Relaxed structures: InGaPSb

In strained InGaPSb, one P atom in 9 was replaced by Si, As or Te. All runs used one cell of 36 atoms, in which the atoms and the lattice normal to the strained plane relaxed.

InGaPSb (P3m1), under +2% of biaxial strain in the (0001) plane (on the ordered crystal's own axes), relaxed in PBE:
{"group": "P3m1", "cell": {"a": 4.359, "c": 7.104}, "sites": [["Ga", "1a", 0, 0, 0.4769], ["In", "1b", "1/3", "2/3", 0.0253], ["P", "1b", "1/3", "2/3", 0.3886], ["Sb", "1a", 0, 0, 0.8572]]}

Si substituting for P in InGaPSb (P3m1), under +2% of biaxial strain in the (0001) plane (on the ordered crystal's own axes), 1 in 9, relaxed in PBE:
{"group": "R3m", "cell": {"a": 13.076, "c": 21.432}, "sites": [["Ga", "9b", 0.1086, 0.5543, 0.7304], ["Ga", "9b", 0.1097, 0.2193, 0.7299], ["Ga", "9b", 0.1111, 0.2222, 0.3964], ["In", "3a", 0, 0, 0.2135], ["In", "3a", 0, 0, 0.5476], ["In", "3a", 0, 0, 0.8806], ["In", "18c", 0.0004, 0.3325, 0.8795], ["P", "3a", 0, 0, 0.0929], ["P", "3a", 0, 0, 0.4266], ["P", "18c", 0.0001, 0.3326, 0.0925], ["Sb", "9b", 0.109, 0.5545, 0.2698], ["Sb", "9b", 0.1104, 0.5552, 0.9365], ["Sb", "9b", 0.1108, 0.2217, 0.938], ["Si", "3a", 0, 0, 0.76]]}

As substituting for P in InGaPSb (P3m1), under +2% of biaxial strain in the (0001) plane (on the ordered crystal's own axes), 1 in 9, relaxed in PBE:
{"group": "R3m", "cell": {"a": 13.076, "c": 21.365}, "sites": [["As", "3a", 0, 0, 0.7587], ["Ga", "9b", 0.104, 0.552, 0.3957], ["Ga", "9b", 0.1109, 0.5554, 0.7303], ["Ga", "9b", 0.1109, 0.2217, 0.3963], ["In", "3a", 0, 0, 0.2138], ["In", "3a", 0, 0, 0.5479], ["In", "3a", 0, 0, 0.8832], ["In", "18c", 0.0006, 0.3333, 0.8802], ["P", "3a", 0, 0, 0.0928], ["P", "3a", 0, 0, 0.4266], ["P", "18c", 0.0008, 0.3351, 0.7594], ["Sb", "9b", 0.1098, 0.5549, 0.2692], ["Sb", "9b", 0.1102, 0.5551, 0.6039], ["Sb", "9b", 0.111, 0.5555, 0.9364]]}

Te substituting for P in InGaPSb (P3m1), under +2% of biaxial strain in the (0001) plane (on the ordered crystal's own axes), 1 in 9, relaxed in PBE:
{"group": "R3m", "cell": {"a": 13.076, "c": 21.398}, "sites": [["Ga", "9b", 0.0806, 0.5403, 0.3925], ["Ga", "9b", 0.1099, 0.2199, 0.3959], ["Ga", "9b", 0.1104, 0.2208, 0.0639], ["In", "3a", 0, 0, 0.2137], ["In", "3a", 0, 0, 0.5498], ["In", "3a", 0, 0, 0.8928], ["In", "18c", 0.002, 0.335, 0.8802], ["P", "3a", 0, 0, 0.0925], ["P", "3a", 0, 0, 0.4281], ["P", "18c", 0.0022, 0.3393, 0.7595], ["Sb", "9b", 0.106, 0.553, 0.6045], ["Sb", "9b", 0.1079, 0.5539, 0.2676], ["Sb", "9b", 0.1108, 0.2215, 0.2696], ["Te", "3a", 0, 0, 0.7583]]}
